Relaxed structures: Ta4NbW5

In Ta4NbW5, every Nb atom was replaced by Al, Ti or Mo. Each began in the structure of Ta4NbW5, and the atoms and the lattice relaxed within its symmetry.

Ta4NbW5 (P4/mmm), relaxed in MS1 (VASP):
{"group": "P4/mmm", "cell": {"a": 3.207, "c": 16.039}, "sites": [["Nb", "1a", 0, 0, 0], ["Ta", "2g", 0, 0, 0.2003], ["Ta", "2g", 0, 0, 0.4001], ["W", "1d", 0.5, 0.5, 0.5], ["W", "2h", 0.5, 0.5, 0.1002], ["W", "2h", 0.5, 0.5, 0.3001]]}

Ta4NbW5 (P4/mmm), relaxed in HISS+SOC (our DFT code):
{"group": "P4/mmm", "cell": {"a": 3.219, "c": 16.114}, "sites": [["Nb", "1a", 0, 0, 0], ["Ta", "2g", 0, 0, 0.2], ["Ta", "2g", 0, 0, 0.3999], ["W", "1d", 0.5, 0.5, 0.5], ["W", "2h", 0.5, 0.5, 0.0994], ["W", "2h", 0.5, 0.5, 0.2999]]}

Ta4NbW5 (P4/mmm), relaxed in WC (SIESTA):
{"group": "P4/mmm", "cell": {"a": 3.214, "c": 16.064}, "sites": [["Nb", "1a", 0, 0, 0], ["Ta", "2g", 0, 0, 0.2001], ["Ta", "2g", 0, 0, 0.4], ["W", "1d", 0.5, 0.5, 0.5], ["W", "2h", 0.5, 0.5, 0.1], ["W", "2h", 0.5, 0.5, 0.3]]}

Ta4AlW5 (P4/mmm), relaxed in r2SCAN+SOC (our DFT code):
{"group": "P4/mmm", "cell": {"a": 3.271, "c": 15.452}, "sites": [["Al", "1a", 0, 0, 0], ["Ta", "2g", 0, 0, 0.1901], ["Ta", "2g", 0, 0, 0.3968], ["W", "1d", 0.5, 0.5, 0.5], ["W", "2h", 0.5, 0.5, 0.0895], ["W", "2h", 0.5, 0.5, 0.294]]}

Ta4AlW5 (P4/mmm), relaxed in HISS+SOC (our DFT code):
{"group": "P4/mmm", "cell": {"a": 3.264, "c": 15.442}, "sites": [["Al", "1a", 0, 0, 0], ["Ta", "2g", 0, 0, 0.1903], ["Ta", "2g", 0, 0, 0.397], ["W", "1d", 0.5, 0.5, 0.5], ["W", "2h", 0.5, 0.5, 0.0892], ["W", "2h", 0.5, 0.5, 0.2938]]}

Ta4TiW5 (P4/mmm), relaxed in r2SCAN+SOC (our DFT code):
{"group": "P4/mmm", "cell": {"a": 3.22, "c": 16.03}, "sites": [["Ta", "2g", 0, 0, 0.1976], ["Ta", "2g", 0, 0, 0.3992], ["Ti", "1a", 0, 0, 0], ["W", "1d", 0.5, 0.5, 0.5], ["W", "2h", 0.5, 0.5, 0.0979], ["W", "2h", 0.5, 0.5, 0.2984]]}

Ta4TiW5 (P4/mmm), relaxed in HISS+SOC (our DFT code):
{"group": "P4/mmm", "cell": {"a": 3.233, "c": 15.844}, "sites": [["Ta", "2g", 0, 0, 0.1967], ["Ta", "2g", 0, 0, 0.3989], ["Ti", "1a", 0, 0, 0], ["W", "1d", 0.5, 0.5, 0.5], ["W", "2h", 0.5, 0.5, 0.0967], ["W", "2h", 0.5, 0.5, 0.2977]]}

Ta4MoW5 (P4/mmm), relaxed in MS1 (VASP):
{"group": "P4/mmm", "cell": {"a": 3.192, "c": 16.01}, "sites": [["Mo", "1a", 0, 0, 0], ["Ta", "2g", 0, 0, 0.1986], ["Ta", "2g", 0, 0, 0.3993], ["W", "1d", 0.5, 0.5, 0.5], ["W", "2h", 0.5, 0.5, 0.0966], ["W", "2h", 0.5, 0.5, 0.2981]]}

Ta4MoW5 (P4/mmm), relaxed in r2SCAN+SOC (our DFT code):
{"group": "P4/mmm", "cell": {"a": 3.209, "c": 16.093}, "sites": [["Mo", "1a", 0, 0, 0], ["Ta", "2g", 0, 0, 0.1984], ["Ta", "2g", 0, 0, 0.3992], ["W", "1d", 0.5, 0.5, 0.5], ["W", "2h", 0.5, 0.5, 0.0962], ["W", "2h", 0.5, 0.5, 0.2981]]}

Ta4MoW5 (P4/mmm), relaxed in HSE06 (our DFT code):
{"group": "P4/mmm", "cell": {"a": 3.205, "c": 16.059}, "sites": [["Mo", "1a", 0, 0, 0], ["Ta", "2g", 0, 0, 0.1984], ["Ta", "2g", 0, 0, 0.3992], ["W", "1d", 0.5, 0.5, 0.5], ["W", "2h", 0.5, 0.5, 0.0956], ["W", "2h", 0.5, 0.5, 0.298]]}

Ta4MoW5 (P4/mmm), relaxed in HISS+SOC (our DFT code):
{"group": "P4/mmm", "cell": {"a": 3.201, "c": 16.07}, "sites": [["Mo", "1a", 0, 0, 0], ["Ta", "2g", 0, 0, 0.1983], ["Ta", "2g", 0, 0, 0.3991], ["W", "1d", 0.5, 0.5, 0.5], ["W", "2h", 0.5, 0.5, 0.0954], ["W", "2h", 0.5, 0.5, 0.2979]]}

Ta4MoW5 (P4/mmm), relaxed in WC (SIESTA):
{"group": "P4/mmm", "cell": {"a": 3.198, "c": 16.036}, "sites": [["Mo", "1a", 0, 0, 0], ["Ta", "2g", 0, 0, 0.1985], ["Ta", "2g", 0, 0, 0.3993], ["W", "1d", 0.5, 0.5, 0.5], ["W", "2h", 0.5, 0.5, 0.0966], ["W", "2h", 0.5, 0.5, 0.2981]]}
